Relaxed structures: Pd4PtNiGe3

One point defect at a time was put into Pd4PtNiGe3: Ge vacancy (site 1 of 3); Pt-on-Ge antisite (site 3 of 3). The perfect cell has 27 atoms. Its lattice was held, and the atoms relaxed.

Pd4PtNiGe3 (P1), relaxed in r2SCAN:
27
Lattice="-3.1929 3.5334 5.6506 -6.5291 -3.5334 -0.0829 3.3362 -3.5334 5.7334" pbc="T T T"
Pd -5.64 -3.532 1.42
Ge -3.233 -3.535 1.963
Ge -3.233 -0.002 1.963
Pd -1.288 -1.766 2.291
Pt -4.404 -5.301 3.388
Pt -4.404 -1.768 3.388
Ge 0.012 -3.534 3.799
Ge 0.012 -0.001 3.799
Ni -2.358 -3.532 4.179
Ni -2.358 0.001 4.179
Pd -7.188 -1.766 5.446
Pd -0.659 -5.299 5.529
Pd -0.659 -1.766 5.529
Ge -3.166 -5.3 5.59
Ge -3.166 -1.767 5.59
Ge -3.166 1.767 5.59
Pd -4.951 -3.534 5.663
Pd 1.579 -3.534 5.746
Pd -4.951 0 5.663
Pd -2.304 -3.532 7.153
Pd -2.304 0.001 7.153
Ge -6.426 -3.535 7.613
Pd -4.481 -5.299 7.941
Pd -4.481 -1.766 7.941
Pt -1.068 -1.768 9.121
Ge -3.18 -3.534 9.449
Ni -5.551 -3.532 9.83

Pd4PtNiGe3 (P1), relaxed in PBEsol:
27
Lattice="-3.2398 3.4424 5.6687 -6.5651 -3.4424 -0.0492 3.3253 -3.4424 5.718" pbc="T T T"
Pd -5.681 -3.442 1.47
Ge -3.259 -3.443 1.95
Ge -3.259 -0.001 1.95
Pd -1.302 -1.721 2.286
Pt -4.45 -5.164 3.418
Pt -4.45 -1.721 3.418
Ge -0.014 -3.443 3.803
Ge -0.014 -0.001 3.803
Ni -2.381 -3.442 4.169
Ni -2.381 0.001 4.169
Pd -7.265 -1.721 5.53
Ge -3.205 -5.164 5.608
Pd -0.699 -5.163 5.579
Ge -3.205 -1.722 5.608
Pd -0.699 -1.721 5.579
Ge -3.205 1.721 5.608
Pd -5.011 -3.443 5.68
Pd 1.554 -3.443 5.729
Pd -5.011 0 5.68
Pd -2.356 -3.442 7.188
Pd -2.356 0 7.188
Ge -6.499 -3.443 7.619
Pd -4.542 -5.163 7.955
Pd -4.542 -1.721 7.955
Pt -1.125 -1.721 9.136
Ge -3.254 -3.443 9.472
Ni -5.621 -3.442 9.838

A neutral Ge vacancy (site 1 of 3) in Pd4PtNiGe3 (P1), 27-atom cell, relaxed in r2SCAN:
26
Lattice="-3.1929 3.5334 5.6506 -6.5291 -3.5334 -0.0829 3.3362 -3.5334 5.7334" pbc="T T T"
Pd -5.345 -3.563 1.343
Ge -3.258 -0.26 1.915
Pd -1.224 -1.694 2.237
Pt -4.307 -5.229 3.398
Pt -4.618 -1.743 3.484
Ge 0.141 -0.128 3.705
Ge -0.154 -3.415 3.771
Ge -6.505 0.043 3.791
Ni -2.345 -0.1 4.143
Ni -2.532 -3.422 4.16
Pd -7.158 -1.902 5.313
Pd -0.688 -5.177 5.451
Ge -3.143 -5.327 5.642
Pd 1.556 -3.527 5.649
Ge -3.289 -1.694 5.638
Pd -0.71 -1.73 5.572
Ge -3.147 1.738 5.583
Pd -4.93 -3.593 5.721
Pd -5.056 0.077 5.814
Pd -2.356 -3.475 7.188
Pd -2.317 0.002 7.219
Ge -6.419 -3.446 7.636
Pd -4.421 -5.395 7.972
Pd -4.548 -1.722 8.023
Pt -0.825 -1.841 9.008
Ni -5.523 -3.544 9.874

A neutral Ge vacancy (site 1 of 3) in Pd4PtNiGe3 (P1), 27-atom cell, relaxed in PBEsol:
26
Lattice="-3.2398 3.4424 5.6687 -6.5651 -3.4424 -0.0492 3.3253 -3.4424 5.718" pbc="T T T"
Pd -5.38 -3.473 1.371
Ge -3.291 -0.291 1.89
Pd -1.227 -1.649 2.191
Pt -4.304 -5.062 3.404
Pt -4.685 -1.688 3.514
Ge 0.123 -0.159 3.714
Ge -0.165 -3.275 3.793
Ni -2.347 -0.162 4.123
Ni -2.544 -3.256 4.161
Pd -7.239 -1.879 5.367
Pd -0.741 -5.019 5.463
Pd 1.551 -3.439 5.607
Ge -3.184 1.658 5.59
Ge -3.181 -5.186 5.656
Pd -4.976 -3.5 5.743
Pd -0.724 -1.686 5.697
Ge -3.346 -1.619 5.688
Pd -5.161 0.078 5.829
Pd -2.431 -3.383 7.215
Pd -2.354 0.006 7.285
Ge -6.478 -3.371 7.648
Pd -4.501 -5.284 7.992
Pd -4.632 -1.636 8.057
Pt -0.881 -1.835 9.021
Ge -3.27 -3.392 9.528
Ni -5.608 -3.464 9.891

A neutral Pt-on-Ge antisite (site 3 of 3) in Pd4PtNiGe3 (P1), 27-atom cell, relaxed in r2SCAN:
27
Lattice="-3.1929 3.5334 5.6506 -6.5291 -3.5334 -0.0829 3.3362 -3.5334 5.7334" pbc="T T T"
Pd -3.738 -1.728 0.323
Pd -5.653 -3.421 1.315
Pd -1.251 -1.589 2.228
Pt -4.337 -1.743 3.296
Pt 1.513 -1.737 3.489
Ge -6.531 -3.297 3.687
Ge -6.5 -0.05 3.789
Ni -2.187 -3.212 3.917
Ni -2.353 0.064 4.17
Pt -2.909 -5.207 5.064
Ge -3.139 -1.833 5.535
Pd -0.624 -1.711 5.492
Pd -4.971 -3.487 5.679
Pd 1.666 -3.429 5.695
Pd -7.225 -1.841 5.664
Pd -4.942 -0.138 5.723
Ge -3.222 1.73 5.68
Pd -2.305 -3.487 7.176
Pd -2.378 -0.132 7.179
Ge 0.144 -3.365 7.666
Ge -6.527 -0.263 7.676
Pd -4.409 -5.278 7.793
Ge 0.036 -0.022 7.753
Pd -4.549 -1.866 8.041
Pt -1.166 -1.827 9.223
Ge -3.192 -0.269 9.569
Ni -5.457 -3.861 9.745

A neutral Pt-on-Ge antisite (site 3 of 3) in Pd4PtNiGe3 (P1), 27-atom cell, relaxed in PBEsol:
27
Lattice="-3.2398 3.4424 5.6687 -6.5651 -3.4424 -0.0492 3.3253 -3.4424 5.718" pbc="T T T"
Pd -5.729 -3.203 1.387
Ge -3.191 -0.05 1.928
Ge -3.321 -3.556 1.971
Pd -1.187 -1.617 2.212
Pt -4.413 -1.781 3.444
Pt 1.445 -1.64 3.451
Ge -6.69 -3.181 3.745
Ge -6.51 -0.049 3.834
Ni -2.123 -3.227 3.891
Ni -2.402 -0.078 4.23
Pt -3.192 -4.915 5.19
Pd -0.654 -1.804 5.504
Ge -3.18 -1.975 5.599
Pd -0.554 -5.171 5.705
Pd 1.626 -3.41 5.693
Pd -7.324 -1.68 5.723
Pd -4.938 -0.111 5.742
Ge -3.207 1.714 5.673
Pd -5.235 -3.375 5.78
Pd -2.333 -0.173 7.102
Pd -2.298 -3.505 7.29
Pd -4.661 -5.11 7.895
Ge -6.588 -3.24 7.852
Pd -4.506 -1.809 7.994
Pt -1.02 -1.783 9.155
Ge -3.129 -0.269 9.447
Ni -5.486 -3.526 9.901
